Relaxed structures: ZnCd5Te6

One point defect at a time was put into ZnCd5Te6: Zn-on-Cd antisite (site 2 of 2); Te vacancy (site 1 of 3). The perfect cell has 36 atoms. Its lattice was held, and the atoms relaxed.

ZnCd5Te6 (P31m), relaxed in PBEsol (GPAW):
{"group": "P31m", "cell": {"a": 7.823, "c": 7.417}, "sites": [["Cd", "2b", "1/3", "2/3", 0.4994], ["Cd", "3c", 0, 0.3276, 0.0018], ["Te", "1a", 0, 0, 0.8538], ["Te", "2b", "1/3", "2/3", 0.8774], ["Te", "3c", 0, 0.3176, 0.3795], ["Zn", "1a", 0, 0, 0.4984]]}

A neutral Zn-on-Cd antisite (site 2 of 2) in ZnCd5Te6 (P31m), 36-atom cell, relaxed in PBEsol (GPAW):
{"group": "R3", "cell": {"a": 13.55, "c": 22.25}, "sites": [["Cd", "3a", 0, 0, 0.6121], ["Cd", "3a", 0, 0, 0.9444], ["Cd", "9b", 0.0001, 0.668, 0.2781], ["Cd", "9b", 0.1081, 0.2222, 0.4419], ["Cd", "9b", 0.1083, 0.2221, 0.1121], ["Cd", "9b", 0.1089, 0.5517, 0.4438], ["Te", "3a", 0, 0, 0.1583], ["Te", "3a", 0, 0, 0.486], ["Te", "3a", 0, 0, 0.8185], ["Te", "9b", 0.0004, 0.3344, 0.1595], ["Te", "9b", 0.0005, 0.6659, 0.1517], ["Te", "9b", 0.1007, 0.2167, 0.3155], ["Te", "9b", 0.1052, 0.5439, 0.3178], ["Te", "9b", 0.1059, 0.2269, 0.9857], ["Zn", "3a", 0, 0, 0.2777], ["Zn", "9b", 0.0028, 0.3354, 0.945]]}

A neutral Te vacancy (site 1 of 3) in ZnCd5Te6 (P31m), 36-atom cell, relaxed in PBEsol (GPAW):
35
Lattice="-6.7752 -3.9117 -7.4166 0 -7.8234 7.4166 -6.7752 3.9117 7.4166" pbc="T T T"
Cd -8.566 -2.585 -4.075
Cd -4.985 -2.585 -4.075
Zn -6.775 -6.633 -3.582
Te -8.948 -2.607 -1.192
Te -4.602 -2.607 -1.192
Te -6.775 -6.884 -0.925
Cd -8.84 -5.216 -0.134
Cd -4.711 -5.216 -0.134
Cd -11.243 -1.378 -0.104
Cd -2.307 -1.378 -0.104
Cd -6.775 -1.287 -0.066
Cd -6.775 -9.686 1.054
Te -11.465 -1.444 2.737
Te -2.086 -1.444 2.737
Te -6.775 -1.159 2.735
Te -9.005 -5.212 2.752
Te -4.546 -5.212 2.752
Zn -6.775 1.326 3.648
Cd -9.058 -2.525 3.704
Cd -4.493 -2.525 3.704
Cd -11.322 -6.558 3.817
Cd -2.229 -6.558 3.817
Zn -6.775 -5.793 3.897
Te -6.775 1.308 6.284
Te -6.775 -6.426 6.399
Te -9.072 -2.552 6.507
Te -4.478 -2.552 6.507
Te -11.385 -6.484 6.658
Te -2.165 -6.484 6.658
Cd -6.775 -1.249 7.416
Cd -9.049 -5.172 7.492
Cd -4.501 -5.172 7.492
Te -6.775 -1.252 10.233
Te -9.078 -5.307 10.29
Te -4.472 -5.307 10.29
